Crystal record: MgZn5S4Te2 (P3m1)

The starting structure is that of ZnS (P6_3mc), with 1/6 of the Zn replaced by Mg and 1/3 of the S replaced by Te in one ordered arrangement.

Structure relaxed by PBEsol in the program GPAW. Relaxed separately: the machine-learned potential SevenNet-l3i5.

Computing times, on virtual CPUs of a shared server
Method | k-points | One run
PBEsol (GPAW) | 7×7×1 | 3.2 min on 8 CPUs
HSE06+D3(BJ) (VASP) | 4×4×1 | not given
SevenNet-l3i5 | n/a | under 1 s on 1 CPU
One run is the wall time to compute the 12-atom cell from scratch, at fixed geometry with those k-points, plus any analysis of its bands, orbitals and charges, which differs between methods.

The formation energy's elemental references include the S8 molecule.

Trigonal, P3m1 (No. 156), with a = 3.969 Å, c = 19.856 Å
Mg 1a (0, 0, 0.3360)
S 1b (1/3, 2/3, 0.9506), 1a (0, 0, 0.7991), 1c (2/3, 1/3, 0.6478), 1c (2/3, 1/3, 0.1028)
Zn 1b (1/3, 2/3, 0.8336), 1a (0, 0, 0.6821), 1b (1/3, 2/3, 0.1370), 1c (2/3, 1/3, 0.5318), 1c (2/3, 1/3, 0.9855)
Te 1a (0, 0, 0.4756), 1b (1/3, 2/3, 0.2681)

Mg has 4 Te at 2.66 to 2.77 Å.

Property | PBEsol | SevenNet-l3i5
Formation energy (eV/atom) | −0.663 | −0.682

mBJ in the program VASP has no result, as it failed a test of convergence.

At 0 K, SevenNet-l3i5 finds it unstable against strain.